Relaxed structures: Al3BN4

Hydrostatic pressure was applied to Al3BN4. The atoms and the lattice relaxed at each pressure.

Al3BN4 (Pm), unstable to distortion according to a learned potential, relaxed in PBE (VASP):
{"group": "Pm", "cell": {"a": 4.808, "b": 3.007, "c": 5.223, "beta": 90.38}, "sites": [["Al", "1a", 0.0008, 0, 0.3444], ["Al", "1b", 0.5008, 0.5, 0.1686], ["Al", "1b", 0.9922, 0.5, 0.8248], ["B", "1a", 0.5111, 0, 0.6541], ["N", "1a", 0.3939, 0, 0.3693], ["N", "1a", 0.8364, 0, 0.6667], ["N", "1b", 0.3926, 0.5, 0.8064], ["N", "1b", 0.8922, 0.5, 0.1657]]}

Al3BN4 (Pm), at 2 GPa, relaxed in PBE (VASP):
{"group": "Pm", "cell": {"a": 4.793, "b": 2.997, "c": 5.209, "beta": 90.35}, "sites": [["Al", "1a", 0.0007, 0, 0.3444], ["Al", "1b", 0.5006, 0.5, 0.1684], ["Al", "1b", 0.9925, 0.5, 0.8248], ["B", "1a", 0.5109, 0, 0.6545], ["N", "1a", 0.3939, 0, 0.3693], ["N", "1a", 0.8365, 0, 0.6668], ["N", "1b", 0.3928, 0.5, 0.8063], ["N", "1b", 0.8922, 0.5, 0.1655]]}

Al3BN4 (Pm), at 4 GPa, relaxed in PBE (VASP):
{"group": "Pm", "cell": {"a": 4.779, "b": 2.987, "c": 5.196, "beta": 90.32}, "sites": [["Al", "1a", 0.0006, 0, 0.3445], ["Al", "1b", 0.5004, 0.5, 0.1683], ["Al", "1b", 0.9927, 0.5, 0.8247], ["B", "1a", 0.5107, 0, 0.6548], ["N", "1a", 0.3938, 0, 0.3694], ["N", "1a", 0.8365, 0, 0.6669], ["N", "1b", 0.393, 0.5, 0.8061], ["N", "1b", 0.8923, 0.5, 0.1653]]}

Al3BN4 (Pm), at 6 GPa, relaxed in PBE (VASP):
{"group": "Pm", "cell": {"a": 4.765, "b": 2.977, "c": 5.184, "beta": 90.29}, "sites": [["Al", "1a", 0.0005, 0, 0.3446], ["Al", "1b", 0.5001, 0.5, 0.1681], ["Al", "1b", 0.9929, 0.5, 0.8247], ["B", "1a", 0.5105, 0, 0.6552], ["N", "1a", 0.3938, 0, 0.3694], ["N", "1a", 0.8366, 0, 0.6669], ["N", "1b", 0.3932, 0.5, 0.806], ["N", "1b", 0.8923, 0.5, 0.1651]]}

Al3BN4 (Pm), at 8 GPa, relaxed in PBE (VASP):
{"group": "Pm", "cell": {"a": 4.752, "b": 2.967, "c": 5.172, "beta": 90.26}, "sites": [["Al", "1a", 0.0005, 0, 0.3446], ["Al", "1b", 0.4999, 0.5, 0.1679], ["Al", "1b", 0.9931, 0.5, 0.8246], ["B", "1a", 0.5103, 0, 0.6555], ["N", "1a", 0.3938, 0, 0.3695], ["N", "1a", 0.8367, 0, 0.667], ["N", "1b", 0.3934, 0.5, 0.8059], ["N", "1b", 0.8923, 0.5, 0.165]]}
